ZnZrSb2 (R3m)

ZnZrSb2 was derived from ZnTiSb2 (R3m; itself made from AlSb by substitution) by replacing Ti by Zr.

VASP relaxed the cell in PBE, with PBE PAW potentials (Zn, Zr_sv, Sb), a 450 eV cutoff, Gaussian smearing of 0.1 eV. A copy was also relaxed with the machine-learned potential PET-OMAD-S.

Computing times, on virtual CPUs of a shared server
Method | k-points | One run
PBE (VASP) | 10×10×10 | 3.5 min on 2 CPUs
PET-OMAD-S | n/a | under 1 s on 1 CPU
One run is the wall time to compute the 4-atom cell from scratch, at fixed geometry with those k-points, plus any analysis of its bands, orbitals and charges, which differs between methods.

A machine-learned potential finds that this structure, once disturbed, distorts and gains at least 241 meV per atom.

data_ZnZrSb2
_symmetry_space_group_name_H-M 'R3m'
_symmetry_Int_Tables_number 160
_cell_length_a 4.503
_cell_length_b 4.503
_cell_length_c 22.11
_cell_angle_alpha 90
_cell_angle_beta 90
_cell_angle_gamma 120
loop_
_atom_site_label
_atom_site_fract_x
_atom_site_fract_y
_atom_site_fract_z
Zr1 0 0 0.4932
Zn1 0 0 0.0089
Sb1 0 0 0.3677
Sb2 0 0 0.8802

Zr has 4 Sb at 2.78 to 2.86 Å; Zn has 4 Sb at 2.66 to 2.85 Å.

At 0 K, PET-OMAD-S finds a vibration that is very soft or unstable. In PBE it is unstable against its elements.

Property | Method and value
Band gap (eV) | PBE gives 0.15
Formation energy (eV/atom) | PBE gives 0.032, PET-OMAD-S gives 0.110
Volume per atom (Å³) | PBE gives 32.35, PET-OMAD-S gives 30.59
Bulk modulus (GPa) | PET-OMAD-S gives 45